Relaxed structures: ScCr2AlS6

In ScCr2AlS6, one Al atom in 4 was replaced by Ga or Cd. All runs used one cell of 40 atoms, in which the atoms and the lattice relaxed.

ScCr2AlS6 (R3), spin-polarized, relaxed in r2SCAN:
{"group": "R3", "cell": {"a": 6.133, "c": 16.688}, "sites": [["Al", "3a", 0, 0, 0.5007], ["Cr", "3a", 0, 0, 0.1902], ["Cr", "3a", 0, 0, 0.6918], ["S", "9b", 0.0173, 0.3477, 0.7664], ["S", "9b", 0.0409, 0.6841, 0.2612], ["Sc", "3a", 0, 0, 0.9994]]}

ScCr2AlS6 (R3), spin-polarized, relaxed in PBEsol:
{"group": "R3", "cell": {"a": 6.055, "c": 16.48}, "sites": [["Al", "3a", 0, 0, 0.5004], ["Cr", "3a", 0, 0, 0.1896], ["Cr", "3a", 0, 0, 0.6913], ["S", "9b", 0.019, 0.3441, 0.7666], ["S", "9b", 0.0414, 0.6883, 0.2613], ["Sc", "3a", 0, 0, 0]]}

ScCr2AlS6 (R3), spin-polarized, relaxed in r2SCAN+rVV10:
{"group": "R3", "cell": {"a": 6.114, "c": 16.635}, "sites": [["Al", "3a", 0, 0, 0.5005], ["Cr", "3a", 0, 0, 0.1902], ["Cr", "3a", 0, 0, 0.6918], ["S", "9b", 0.017, 0.3469, 0.7664], ["S", "9b", 0.0405, 0.6843, 0.2612], ["Sc", "3a", 0, 0, 0.9994]]}

ScCr2AlS6 (R3), spin-polarized, relaxed in HSE06:
{"group": "R3", "cell": {"a": 6.134, "c": 16.627}, "sites": [["Al", "3a", 0, 0, 0.5002], ["Cr", "3a", 0, 0, 0.1905], ["Cr", "3a", 0, 0, 0.6921], ["S", "9b", 0.0189, 0.3496, 0.7665], ["S", "9b", 0.0427, 0.6839, 0.2613], ["Sc", "3a", 0, 0, 0.9985]]}

Ga substituting for Al in ScCr2AlS6 (R3), 1 in 4, spin-polarized, relaxed in r2SCAN:
{"group": "R3", "cell": {"a": 12.284, "c": 16.693}, "sites": [["Al", "9b", 0, 0.4998, 0.5007], ["Cr", "3a", 0, 0, 0.1905], ["Cr", "3a", 0, 0, 0.6917], ["Cr", "9b", 0.0008, 0.5002, 0.6918], ["Cr", "9b", 0.1668, 0.8325, 0.5239], ["Ga", "3a", 0, 0, 0.4962], ["S", "9b", 0.0013, 0.8422, 0.1], ["S", "9b", 0.0016, 0.3423, 0.1], ["S", "9b", 0.0071, 0.8282, 0.4329], ["S", "9b", 0.0088, 0.6544, 0.5946], ["S", "9b", 0.0105, 0.1564, 0.5954], ["S", "9b", 0.0118, 0.1868, 0.9278], ["S", "9b", 0.1682, 0.6752, 0.4331], ["S", "9b", 0.1753, 0.4881, 0.9282], ["Sc", "3a", 0, 0, 0.9996], ["Sc", "9b", 0.1668, 0.3346, 0.3322]]}

Ga substituting for Al in ScCr2AlS6 (R3), 1 in 4, spin-polarized, relaxed in PBEsol:
{"group": "R3", "cell": {"a": 12.13, "c": 16.474}, "sites": [["Al", "9b", 0, 0.4997, 0.5005], ["Cr", "3a", 0, 0, 0.1902], ["Cr", "3a", 0, 0, 0.6912], ["Cr", "9b", 0.001, 0.5002, 0.6915], ["Cr", "9b", 0.1667, 0.8323, 0.5234], ["Ga", "3a", 0, 0, 0.4948], ["S", "9b", 0.0039, 0.843, 0.1003], ["S", "9b", 0.0041, 0.3432, 0.1001], ["S", "9b", 0.0056, 0.8252, 0.4329], ["S", "9b", 0.0099, 0.187, 0.928], ["S", "9b", 0.0105, 0.6882, 0.9282], ["S", "9b", 0.013, 0.158, 0.5952], ["S", "9b", 0.1708, 0.6759, 0.4332], ["S", "9b", 0.1767, 0.0207, 0.2618], ["Sc", "3a", 0, 0, 0.0003], ["Sc", "9b", 0.1669, 0.3353, 0.3325]]}

Ga substituting for Al in ScCr2AlS6 (R3), 1 in 4, spin-polarized, relaxed in r2SCAN+rVV10:
{"group": "R3", "cell": {"a": 12.244, "c": 16.637}, "sites": [["Al", "9b", 0, 0.4998, 0.5005], ["Cr", "3a", 0, 0, 0.1905], ["Cr", "3a", 0, 0, 0.6917], ["Cr", "9b", 0.0008, 0.5002, 0.6918], ["Cr", "9b", 0.1667, 0.8325, 0.5239], ["Ga", "3a", 0, 0, 0.496], ["S", "9b", 0.0015, 0.842, 0.1], ["S", "9b", 0.0019, 0.3422, 0.1], ["S", "9b", 0.0067, 0.828, 0.4329], ["S", "9b", 0.0089, 0.6547, 0.5947], ["S", "9b", 0.0106, 0.1567, 0.5954], ["S", "9b", 0.0115, 0.1866, 0.9278], ["S", "9b", 0.1684, 0.6751, 0.4331], ["S", "9b", 0.1755, 0.4885, 0.9282], ["Sc", "3a", 0, 0, 0.9996], ["Sc", "9b", 0.1668, 0.3346, 0.3322]]}

Ga substituting for Al in ScCr2AlS6 (R3), 1 in 4, spin-polarized, relaxed in HSE06:
{"group": "R3", "cell": {"a": 12.287, "c": 16.631}, "sites": [["Al", "9b", 0.0001, 0.4998, 0.5001], ["Cr", "3a", 0, 0, 0.1908], ["Cr", "3a", 0, 0, 0.6919], ["Cr", "9b", 0.0009, 0.5003, 0.692], ["Cr", "9b", 0.1669, 0.8325, 0.5242], ["Ga", "3a", 0, 0, 0.4956], ["S", "9b", 0.0011, 0.8429, 0.1001], ["S", "9b", 0.0014, 0.3431, 0.1001], ["S", "9b", 0.0081, 0.8285, 0.433], ["S", "9b", 0.0088, 0.6535, 0.5948], ["S", "9b", 0.0104, 0.1555, 0.5957], ["S", "9b", 0.0128, 0.1877, 0.928], ["S", "9b", 0.168, 0.676, 0.4332], ["S", "9b", 0.1753, 0.4872, 0.9284], ["Sc", "3a", 0, 0, 0.9987], ["Sc", "9b", 0.1668, 0.3345, 0.3313]]}

Cd substituting for Al in ScCr2AlS6 (R3), 1 in 4, spin-polarized, relaxed in r2SCAN:
{"group": "R3", "cell": {"a": 12.36, "c": 16.669}, "sites": [["Al", "9b", 0.0008, 0.4995, 0.5], ["Cd", "3a", 0, 0, 0.4884], ["Cr", "3a", 0, 0, 0.1915], ["Cr", "3a", 0, 0, 0.6893], ["Cr", "9b", 0.005, 0.5027, 0.6921], ["Cr", "9b", 0.1666, 0.8305, 0.5237], ["S", "9b", 0.0031, 0.3427, 0.1004], ["S", "9b", 0.0053, 0.8145, 0.4318], ["S", "9b", 0.0102, 0.6535, 0.5938], ["S", "9b", 0.0118, 0.1858, 0.927], ["S", "9b", 0.0163, 0.1662, 0.6018], ["S", "9b", 0.1573, 0.1567, 0.1], ["S", "9b", 0.1699, 0.6746, 0.4326], ["S", "9b", 0.1752, 0.4874, 0.929], ["Sc", "3a", 0, 0, 0.999], ["Sc", "9b", 0.1666, 0.8312, 0.3315]]}

Cd substituting for Al in ScCr2AlS6 (R3), 1 in 4, spin-polarized, relaxed in PBEsol:
{"group": "R3", "cell": {"a": 12.199, "c": 16.419}, "sites": [["Al", "9b", 0.0009, 0.499, 0.4998], ["Cd", "3a", 0, 0, 0.4859], ["Cr", "3a", 0, 0, 0.1919], ["Cr", "3a", 0, 0, 0.6877], ["Cr", "9b", 0.0056, 0.503, 0.6917], ["Cr", "9b", 0.1666, 0.8307, 0.5227], ["S", "9b", 0.002, 0.8436, 0.1008], ["S", "9b", 0.0037, 0.8115, 0.4322], ["S", "9b", 0.005, 0.3277, 0.4337], ["S", "9b", 0.0093, 0.1856, 0.9274], ["S", "9b", 0.0112, 0.6908, 0.9276], ["S", "9b", 0.0194, 0.1676, 0.6014], ["S", "9b", 0.1689, 0.1602, 0.7663], ["S", "9b", 0.1772, 0.4889, 0.9296], ["Sc", "3a", 0, 0, 0.9999], ["Sc", "9b", 0.1676, 0.8308, 0.3314]]}

Cd substituting for Al in ScCr2AlS6 (R3), 1 in 4, spin-polarized, relaxed in r2SCAN+rVV10:
{"group": "R3", "cell": {"a": 12.321, "c": 16.604}, "sites": [["Al", "9b", 0.0009, 0.4995, 0.4999], ["Cd", "3a", 0, 0, 0.4882], ["Cr", "3a", 0, 0, 0.1916], ["Cr", "3a", 0, 0, 0.6891], ["Cr", "9b", 0.005, 0.5026, 0.6921], ["Cr", "9b", 0.1666, 0.8305, 0.5237], ["S", "9b", 0.0034, 0.3426, 0.1005], ["S", "9b", 0.0048, 0.8142, 0.432], ["S", "9b", 0.0105, 0.6538, 0.5939], ["S", "9b", 0.0115, 0.1856, 0.927], ["S", "9b", 0.0164, 0.1665, 0.6017], ["S", "9b", 0.1574, 0.1571, 0.1], ["S", "9b", 0.1702, 0.6745, 0.4325], ["S", "9b", 0.1754, 0.4877, 0.9291], ["Sc", "3a", 0, 0, 0.999], ["Sc", "9b", 0.1664, 0.8311, 0.3315]]}
